Relaxed structures: PtSeS

One point defect at a time was put into PtSeS: S-on-Se antisite (site 2 of 3); Pt vacancy (next to 6 S); O interstitial. The perfect cell has 36 atoms. Its lattice was held, and the atoms relaxed.

PtSeS (P3m1), relaxed in r2SCAN+D3(BJ) (VASP):
{"group": "P3m1", "cell": {"a": 3.635, "c": 15.593}, "sites": [["Pt", "1b", "1/3", "2/3", 0.0078], ["Pt", "1b", "1/3", "2/3", 0.3394], ["Pt", "1b", "1/3", "2/3", 0.6501], ["S", "1a", 0, 0, 0.415], ["S", "1c", "2/3", "1/3", 0.2637], ["S", "1c", "2/3", "1/3", 0.5734], ["Se", "1a", 0, 0, 0.094], ["Se", "1a", 0, 0, 0.7355], ["Se", "1c", "2/3", "1/3", 0.9211]]}

PtSeS (P3m1), relaxed in rev-vdW-DF2 (VASP):
{"group": "P3m1", "cell": {"a": 3.678, "c": 14.898}, "sites": [["Pt", "1b", "1/3", "2/3", 0.0071], ["Pt", "1b", "1/3", "2/3", 0.3387], ["Pt", "1b", "1/3", "2/3", 0.6512], ["S", "1a", 0, 0, 0.4177], ["S", "1c", "2/3", "1/3", 0.2598], ["S", "1c", "2/3", "1/3", 0.571], ["Se", "1a", 0, 0, 0.0975], ["Se", "1a", 0, 0, 0.7406], ["Se", "1c", "2/3", "1/3", 0.9164]]}

A neutral S-on-Se antisite (site 2 of 3) in PtSeS (P3m1), 36-atom cell, relaxed in r2SCAN+D3(BJ) (VASP):
{"group": "P3m1", "cell": {"a": 7.27, "c": 15.593}, "sites": [["Pt", "1a", 0, 0, 0.0086], ["Pt", "1a", 0, 0, 0.3382], ["Pt", "1a", 0, 0, 0.6506], ["Pt", "3d", 0.0001, 0.5, 0.3385], ["Pt", "3d", 0.0038, 0.5019, 0.0093], ["Pt", "3d", 0.5, 0, 0.6504], ["S", "1b", "1/3", "2/3", 0.086], ["S", "1b", "1/3", "2/3", 0.4141], ["S", "1c", "2/3", "1/3", 0.2631], ["S", "1c", "2/3", "1/3", 0.5736], ["S", "3d", 0.1666, 0.3331, 0.5737], ["S", "3d", 0.167, 0.3339, 0.2627], ["S", "3d", 0.3328, 0.1664, 0.414], ["Se", "1b", "1/3", "2/3", 0.7358], ["Se", "1c", "2/3", "1/3", 0.9262], ["Se", "3d", 0.1664, 0.3328, 0.9216], ["Se", "3d", 0.3323, 0.1662, 0.0953], ["Se", "3d", 0.3336, 0.1668, 0.7359]]}

A neutral S-on-Se antisite (site 2 of 3) in PtSeS (P3m1), 36-atom cell, relaxed in rev-vdW-DF2 (VASP):
{"group": "P3m1", "cell": {"a": 7.357, "c": 14.898}, "sites": [["Pt", "1c", "2/3", "1/3", 0.0082], ["Pt", "1c", "2/3", "1/3", 0.3376], ["Pt", "1c", "2/3", "1/3", 0.6514], ["Pt", "3d", 0.1646, 0.3292, 0.0091], ["Pt", "3d", 0.1666, 0.3332, 0.3378], ["Pt", "3d", 0.1667, 0.3334, 0.6512], ["S", "1a", 0, 0, 0.0892], ["S", "1a", 0, 0, 0.4167], ["S", "1b", "1/3", "2/3", 0.2591], ["S", "1b", "1/3", "2/3", 0.5709], ["S", "3d", 0.3331, 0.1665, 0.2587], ["S", "3d", 0.3336, 0.1668, 0.571], ["S", "3d", 0.5002, 0.0005, 0.4167], ["Se", "1a", 0, 0, 0.7405], ["Se", "1b", "1/3", "2/3", 0.9225], ["Se", "3d", 0.0003, 0.5001, 0.7406], ["Se", "3d", 0.3339, 0.1669, 0.9171], ["Se", "3d", 0.5006, 0.0011, 0.0992]]}

A neutral Pt vacancy (next to 6 S) in PtSeS (P3m1), 36-atom cell, relaxed in r2SCAN+D3(BJ) (VASP):
{"group": "P3m1", "cell": {"a": 7.27, "c": 15.593}, "sites": [["Pt", "1a", 0, 0, 0.0259], ["Pt", "1a", 0, 0, 0.6346], ["Pt", "3d", 0.0017, 0.5008, 0.6332], ["Pt", "3d", 0.5003, 0.0005, 0.3368], ["Pt", "3d", 0.5007, 0.0014, 0.0275], ["S", "1b", "1/3", "2/3", 0.4115], ["S", "1c", "2/3", "1/3", 0.2621], ["S", "1c", "2/3", "1/3", 0.5506], ["S", "3d", 0.1665, 0.333, 0.558], ["S", "3d", 0.1753, 0.3505, 0.2575], ["S", "3d", 0.3517, 0.1758, 0.4154], ["Se", "1b", "1/3", "2/3", 0.1189], ["Se", "1b", "1/3", "2/3", 0.7224], ["Se", "1c", "2/3", "1/3", 0.9371], ["Se", "3d", 0.168, 0.336, 0.9398], ["Se", "3d", 0.3323, 0.1661, 0.1118], ["Se", "3d", 0.336, 0.168, 0.7193]]}

A neutral Pt vacancy (next to 6 S) in PtSeS (P3m1), 36-atom cell, relaxed in rev-vdW-DF2 (VASP):
{"group": "P3m1", "cell": {"a": 7.357, "c": 14.898}, "sites": [["Pt", "1a", 0, 0, 0.0151], ["Pt", "1a", 0, 0, 0.6446], ["Pt", "3d", 0.0026, 0.5013, 0.644], ["Pt", "3d", 0.5003, 0.0006, 0.337], ["Pt", "3d", 0.5011, 0.0023, 0.0162], ["S", "1b", "1/3", "2/3", 0.4153], ["S", "1c", "2/3", "1/3", 0.2586], ["S", "1c", "2/3", "1/3", 0.5563], ["S", "3d", 0.1669, 0.3338, 0.5647], ["S", "3d", 0.176, 0.352, 0.2537], ["S", "3d", 0.3541, 0.177, 0.4198], ["Se", "1b", "1/3", "2/3", 0.1135], ["Se", "1b", "1/3", "2/3", 0.7382], ["Se", "1c", "2/3", "1/3", 0.9207], ["Se", "3d", 0.1682, 0.3364, 0.9256], ["Se", "3d", 0.3328, 0.1664, 0.1057], ["Se", "3d", 0.3362, 0.1681, 0.733]]}

A neutral O interstitial in PtSeS (P3m1), 36-atom cell, relaxed in r2SCAN+D3(BJ) (VASP):
{"group": "P3m1", "cell": {"a": 7.27, "c": 15.593}, "sites": [["O", "1c", "2/3", "1/3", 0.8326], ["Pt", "1a", 0, 0, 0.0123], ["Pt", "1a", 0, 0, 0.3389], ["Pt", "1a", 0, 0, 0.6376], ["Pt", "3d", 0.0007, 0.5003, 0.6427], ["Pt", "3d", 0.005, 0.5025, 0.0154], ["Pt", "3d", 0.5001, 0.0002, 0.3385], ["S", "1b", "1/3", "2/3", 0.4139], ["S", "1c", "2/3", "1/3", 0.2628], ["S", "1c", "2/3", "1/3", 0.567], ["S", "3d", 0.1665, 0.3331, 0.2635], ["S", "3d", 0.1686, 0.3371, 0.5649], ["S", "3d", 0.3336, 0.1668, 0.4142], ["Se", "1b", "1/3", "2/3", 0.1034], ["Se", "1b", "1/3", "2/3", 0.7283], ["Se", "1c", "2/3", "1/3", 0.9395], ["Se", "3d", 0.1677, 0.3355, 0.926], ["Se", "3d", 0.3253, 0.1627, 0.7263], ["Se", "3d", 0.3302, 0.1651, 0.1005]]}

A neutral O interstitial in PtSeS (P3m1), 36-atom cell, relaxed in rev-vdW-DF2 (VASP):
{"group": "P3m1", "cell": {"a": 7.357, "c": 14.898}, "sites": [["O", "1c", "2/3", "1/3", 0.8256], ["Pt", "1a", 0, 0, 0.0134], ["Pt", "1a", 0, 0, 0.3383], ["Pt", "1a", 0, 0, 0.6364], ["Pt", "3d", 0.0011, 0.5005, 0.642], ["Pt", "3d", 0.0062, 0.5031, 0.0175], ["Pt", "3d", 0.5002, 0.0005, 0.3377], ["S", "1b", "1/3", "2/3", 0.4164], ["S", "1c", "2/3", "1/3", 0.2587], ["S", "1c", "2/3", "1/3", 0.5635], ["S", "3d", 0.1664, 0.3329, 0.2598], ["S", "3d", 0.1685, 0.337, 0.5611], ["S", "3d", 0.3337, 0.1668, 0.4167], ["Se", "1b", "1/3", "2/3", 0.1092], ["Se", "1b", "1/3", "2/3", 0.7318], ["Se", "1c", "2/3", "1/3", 0.9395], ["Se", "3d", 0.1678, 0.3356, 0.9231], ["Se", "3d", 0.3247, 0.1624, 0.7294], ["Se", "3d", 0.3296, 0.1648, 0.1061]]}
